Relaxed structures: MnCo

Biaxial strain was applied to MnCo in the (001) plane. Positive strain is tensile. Indices refer to the conventional cell of the ordered crystal (Pmma). On the hexagonal axes of the simpler crystal in which Mn and Co aren't told apart, (001) is of the type {10-10}. The atoms and the rest of the lattice relaxed, so that the only stress is the imposed one.

MnCo (Pmma), relaxed in r2SCAN (our DFT code):
{"group": "Pmma", "cell": {"a": 3.891, "b": 2.413, "c": 4.287}, "sites": [["Co", "2f", 0.25, 0.5, 0.3371], ["Mn", "2e", 0.25, 0, 0.8379]]}

MnCo (Pmma), relaxed in optB88-vdW (VASP):
{"group": "Pmma", "cell": {"a": 3.919, "b": 2.434, "c": 4.319}, "sites": [["Co", "2f", 0.25, 0.5, 0.3365], ["Mn", "2e", 0.25, 0, 0.8376]]}

MnCo (Pmma), relaxed in mBEEF (VASP):
{"group": "Pmma", "cell": {"a": 3.866, "b": 2.394, "c": 4.264}, "sites": [["Co", "2f", 0.25, 0.5, 0.3381], ["Mn", "2e", 0.25, 0, 0.8424]]}

MnCo (Pmma), relaxed in HSEsol (our DFT code):
{"group": "Pmma", "cell": {"a": 3.829, "b": 2.365, "c": 4.24}, "sites": [["Co", "2f", 0.25, 0.5, 0.3385], ["Mn", "2e", 0.25, 0, 0.8401]]}

MnCo (Pmma), -0.5% biaxial strain in the (001) plane, relaxed in r2SCAN (our DFT code):
{"group": "Pmma", "cell": {"a": 3.872, "b": 2.4, "c": 4.3}, "sites": [["Co", "2f", 0.25, 0.5, 0.3373], ["Mn", "2e", 0.25, 0, 0.8382]]}

MnCo (Pmma), -0.5% biaxial strain in the (001) plane, relaxed in PBEsol (our DFT code):
{"group": "Pmma", "cell": {"a": 3.862, "b": 2.4, "c": 4.282}, "sites": [["Co", "2f", 0.25, 0.5, 0.3362], ["Mn", "2e", 0.25, 0, 0.8372]]}

MnCo (Pmma), -0.5% biaxial strain in the (001) plane, relaxed in optB88-vdW (VASP):
{"group": "Pmma", "cell": {"a": 3.899, "b": 2.422, "c": 4.332}, "sites": [["Co", "2f", 0.25, 0.5, 0.3367], ["Mn", "2e", 0.25, 0, 0.8379]]}

MnCo (Pmma), -0.5% biaxial strain in the (001) plane, relaxed in mBEEF (VASP):
{"group": "Pmma", "cell": {"a": 3.848, "b": 2.381, "c": 4.277}, "sites": [["Co", "2f", 0.25, 0.5, 0.3382], ["Mn", "2e", 0.25, 0, 0.8423]]}

MnCo (Pmma), -0.5% biaxial strain in the (001) plane, relaxed in HSEsol (our DFT code):
{"group": "Pmma", "cell": {"a": 3.81, "b": 2.353, "c": 4.253}, "sites": [["Co", "2f", 0.25, 0.5, 0.3386], ["Mn", "2e", 0.25, 0, 0.8403]]}

MnCo (Pmma), -0.5% biaxial strain in the (001) plane, relaxed in HSE06 (our DFT code):
{"group": "Pmma", "cell": {"a": 3.844, "b": 2.371, "c": 4.29}, "sites": [["Co", "2f", 0.25, 0.5, 0.3387], ["Mn", "2e", 0.25, 0, 0.8409]]}

MnCo (Pmma), +0.5% biaxial strain in the (001) plane, relaxed in r2SCAN (our DFT code):
{"group": "Pmma", "cell": {"a": 3.911, "b": 2.425, "c": 4.274}, "sites": [["Co", "2f", 0.25, 0.5, 0.3369], ["Mn", "2e", 0.25, 0, 0.8377]]}

MnCo (Pmma), +0.5% biaxial strain in the (001) plane, relaxed in PBEsol (our DFT code):
{"group": "Pmma", "cell": {"a": 3.901, "b": 2.425, "c": 4.256}, "sites": [["Co", "2f", 0.25, 0.5, 0.3356], ["Mn", "2e", 0.25, 0, 0.8365]]}

MnCo (Pmma), +0.5% biaxial strain in the (001) plane, relaxed in optB88-vdW (VASP):
{"group": "Pmma", "cell": {"a": 3.938, "b": 2.446, "c": 4.305}, "sites": [["Co", "2f", 0.25, 0.5, 0.3363], ["Mn", "2e", 0.25, 0, 0.8373]]}

MnCo (Pmma), +0.5% biaxial strain in the (001) plane, relaxed in mBEEF (VASP):
{"group": "Pmma", "cell": {"a": 3.887, "b": 2.405, "c": 4.252}, "sites": [["Co", "2f", 0.25, 0.5, 0.3381], ["Mn", "2e", 0.25, 0, 0.8425]]}

MnCo (Pmma), +0.5% biaxial strain in the (001) plane, relaxed in HSEsol (our DFT code):
{"group": "Pmma", "cell": {"a": 3.848, "b": 2.376, "c": 4.227}, "sites": [["Co", "2f", 0.25, 0.5, 0.3384], ["Mn", "2e", 0.25, 0, 0.84]]}

MnCo (Pmma), +0.5% biaxial strain in the (001) plane, relaxed in HSE06 (our DFT code):
{"group": "Pmma", "cell": {"a": 3.883, "b": 2.395, "c": 4.264}, "sites": [["Co", "2f", 0.25, 0.5, 0.3386], ["Mn", "2e", 0.25, 0, 0.8407]]}

MnCo (Pmma), +1% biaxial strain in the (001) plane, relaxed in r2SCAN (our DFT code):
{"group": "Pmma", "cell": {"a": 3.93, "b": 2.437, "c": 4.262}, "sites": [["Co", "2f", 0.25, 0.5, 0.3367], ["Mn", "2e", 0.25, 0, 0.8374]]}

MnCo (Pmma), +1% biaxial strain in the (001) plane, relaxed in PBEsol (our DFT code):
{"group": "Pmma", "cell": {"a": 3.92, "b": 2.437, "c": 4.244}, "sites": [["Co", "2f", 0.25, 0.5, 0.3353], ["Mn", "2e", 0.25, 0, 0.8362]]}

MnCo (Pmma), +1% biaxial strain in the (001) plane, relaxed in optB88-vdW (VASP):
{"group": "Pmma", "cell": {"a": 3.958, "b": 2.459, "c": 4.292}, "sites": [["Co", "2f", 0.25, 0.5, 0.336], ["Mn", "2e", 0.25, 0, 0.8371]]}

MnCo (Pmma), +1% biaxial strain in the (001) plane, relaxed in mBEEF (VASP):
{"group": "Pmma", "cell": {"a": 3.906, "b": 2.417, "c": 4.24}, "sites": [["Co", "2f", 0.25, 0.5, 0.338], ["Mn", "2e", 0.25, 0, 0.8426]]}

MnCo (Pmma), +1% biaxial strain in the (001) plane, relaxed in HSEsol (our DFT code):
{"group": "Pmma", "cell": {"a": 3.867, "b": 2.388, "c": 4.214}, "sites": [["Co", "2f", 0.25, 0.5, 0.3383], ["Mn", "2e", 0.25, 0, 0.8399]]}

MnCo (Pmma), +1% biaxial strain in the (001) plane, relaxed in HSE06 (our DFT code):
{"group": "Pmma", "cell": {"a": 3.902, "b": 2.407, "c": 4.251}, "sites": [["Co", "2f", 0.25, 0.5, 0.3386], ["Mn", "2e", 0.25, 0, 0.8407]]}

MnCo (Pmma), +1% biaxial strain in the (001) plane, other dimensions held, relaxed in r2SCAN (our DFT code):
{"group": "Pmma", "cell": {"a": 3.93, "b": 2.437, "c": 4.287}, "sites": [["Co", "2f", 0.25, 0.5, 0.3368], ["Mn", "2e", 0.25, 0, 0.8377]]}

MnCo (Pmma), +1% biaxial strain in the (001) plane, other dimensions held, relaxed in PBEsol (our DFT code):
{"group": "Pmma", "cell": {"a": 3.92, "b": 2.437, "c": 4.269}, "sites": [["Co", "2f", 0.25, 0.5, 0.3355], ["Mn", "2e", 0.25, 0, 0.8365]]}

MnCo (Pmma), +1% biaxial strain in the (001) plane, other dimensions held, relaxed in optB88-vdW (VASP):
{"group": "Pmma", "cell": {"a": 3.958, "b": 2.459, "c": 4.319}, "sites": [["Co", "2f", 0.25, 0.5, 0.3361], ["Mn", "2e", 0.25, 0, 0.8374]]}

MnCo (Pmma), +1% biaxial strain in the (001) plane, other dimensions held, relaxed in mBEEF (VASP):
{"group": "Pmma", "cell": {"a": 3.906, "b": 2.417, "c": 4.265}, "sites": [["Co", "2f", 0.25, 0.5, 0.3379], ["Mn", "2e", 0.25, 0, 0.8425]]}

MnCo (Pmma), +1% biaxial strain in the (001) plane, other dimensions held, relaxed in HSEsol (our DFT code):
{"group": "Pmma", "cell": {"a": 3.867, "b": 2.388, "c": 4.24}, "sites": [["Co", "2f", 0.25, 0.5, 0.3383], ["Mn", "2e", 0.25, 0, 0.8402]]}

MnCo (Pmma), +1% biaxial strain in the (001) plane, other dimensions held, relaxed in HSE06 (our DFT code):
{"group": "Pmma", "cell": {"a": 3.902, "b": 2.407, "c": 4.278}, "sites": [["Co", "2f", 0.25, 0.5, 0.3386], ["Mn", "2e", 0.25, 0, 0.841]]}
